Relaxed structures: InTe

In InTe, one In atom in 16 (4-fold site) was replaced by Sc, Sr or Gd. All runs used one cell of 32 atoms, in which the atoms and the lattice relaxed.

InTe (I4/mcm), relaxed in PBEsol:
{"group": "I4/mcm", "cell": {"a": 8.306, "c": 7.078}, "sites": [["In", "4a", 0, 0, 0.25], ["In", "4b", 0, 0.5, 0.25], ["Te", "8h", 0.1882, 0.3118, 0.5]]}

Sc substituting for In (4-fold site) in InTe (I4/mcm), 1 in 16, relaxed in PBEsol:
{"group": "I-4m2", "cell": {"a": 11.756, "c": 14.116}, "sites": [["In", "2b", 0, 0, 0.5], ["In", "2c", 0, 0.5, 0.25], ["In", "2d", 0, 0.5, 0.75], ["In", "4e", 0, 0, 0.2453], ["In", "4f", 0, 0.5, 0.5009], ["In", "8g", 0.249, 0.249, 0.5], ["In", "8h", 0.2471, 0.2529, 0.25], ["Sc", "2a", 0, 0, 0], ["Te", "8i", 0, 0.1858, 0.6276], ["Te", "8i", 0, 0.1884, 0.121], ["Te", "8i", 0, 0.311, 0.8745], ["Te", "8i", 0, 0.3121, 0.3764]]}

Sc substituting for In (4-fold site) in InTe (I4/mcm), 1 in 16, relaxed in r2SCAN:
{"group": "I-4m2", "cell": {"a": 12.182, "c": 14.37}, "sites": [["In", "2b", 0, 0, 0.5], ["In", "2c", 0, 0.5, 0.25], ["In", "2d", 0, 0.5, 0.75], ["In", "4e", 0, 0, 0.2459], ["In", "4f", 0, 0.5, 0.5006], ["In", "8g", 0.25, 0.25, 0.5], ["In", "8h", 0.2469, 0.2531, 0.25], ["Sc", "2a", 0, 0, 0], ["Te", "8i", 0, 0.1777, 0.6275], ["Te", "8i", 0, 0.1803, 0.1218], ["Te", "8i", 0, 0.3204, 0.8746], ["Te", "8i", 0, 0.3209, 0.3756]]}

Sr substituting for In (4-fold site) in InTe (I4/mcm), 1 in 16, relaxed in PBEsol:
{"group": "I-4m2", "cell": {"a": 11.583, "c": 14.517}, "sites": [["In", "2b", 0, 0, 0.5], ["In", "2c", 0, 0.5, 0.25], ["In", "2d", 0, 0.5, 0.75], ["In", "4e", 0, 0, 0.2506], ["In", "4f", 0, 0.5, 0.5042], ["In", "8g", 0.25, 0.25, 0.5], ["In", "8h", 0.2467, 0.2533, 0.25], ["Sr", "2a", 0, 0, 0], ["Te", "8i", 0, 0.1895, 0.6234], ["Te", "8i", 0, 0.2034, 0.1437], ["Te", "8i", 0, 0.3088, 0.8734], ["Te", "8i", 0, 0.3139, 0.3797]]}

Sr substituting for In (4-fold site) in InTe (I4/mcm), 1 in 16, relaxed in r2SCAN:
{"group": "I-4m2", "cell": {"a": 11.967, "c": 14.826}, "sites": [["In", "2b", 0, 0, 0.5], ["In", "2c", 0, 0.5, 0.25], ["In", "2d", 0, 0.5, 0.75], ["In", "4e", 0, 0, 0.253], ["In", "4f", 0, 0.5, 0.5042], ["In", "8g", 0.2444, 0.2444, 0.5], ["In", "8h", 0.2414, 0.2586, 0.25], ["Sr", "2a", 0, 0, 0], ["Te", "8i", 0, 0.1821, 0.6217], ["Te", "8i", 0, 0.1945, 0.1468], ["Te", "8i", 0, 0.318, 0.874], ["Te", "8i", 0, 0.3221, 0.379]]}

Gd substituting for In (4-fold site) in InTe (I4/mcm), 1 in 16, spin-polarized, relaxed in PBEsol:
{"group": "I-4m2", "cell": {"a": 11.706, "c": 14.299}, "sites": [["Gd", "2a", 0, 0, 0], ["In", "2b", 0, 0, 0.5], ["In", "2c", 0, 0.5, 0.25], ["In", "2d", 0, 0.5, 0.75], ["In", "4e", 0, 0, 0.249], ["In", "4f", 0, 0.5, 0.5023], ["In", "8g", 0.2478, 0.2478, 0.5], ["In", "8h", 0.2476, 0.2524, 0.25], ["Te", "8i", 0, 0.1872, 0.6253], ["Te", "8i", 0, 0.1953, 0.1327], ["Te", "8i", 0, 0.3101, 0.8744], ["Te", "8i", 0, 0.3135, 0.378]]}

Gd substituting for In (4-fold site) in InTe (I4/mcm), 1 in 16, spin-polarized, relaxed in r2SCAN:
{"group": "I-4m2", "cell": {"a": 12.159, "c": 14.543}, "sites": [["Gd", "2a", 0, 0, 0], ["In", "2b", 0, 0, 0.5], ["In", "2c", 0, 0.5, 0.25], ["In", "2d", 0, 0.5, 0.75], ["In", "4e", 0, 0, 0.2496], ["In", "4f", 0, 0.5, 0.502], ["In", "8g", 0.2439, 0.2439, 0.5], ["In", "8h", 0.2461, 0.2539, 0.25], ["Te", "8i", 0, 0.1787, 0.6249], ["Te", "8i", 0, 0.1863, 0.1334], ["Te", "8i", 0, 0.3202, 0.8745], ["Te", "8i", 0, 0.3223, 0.377]]}
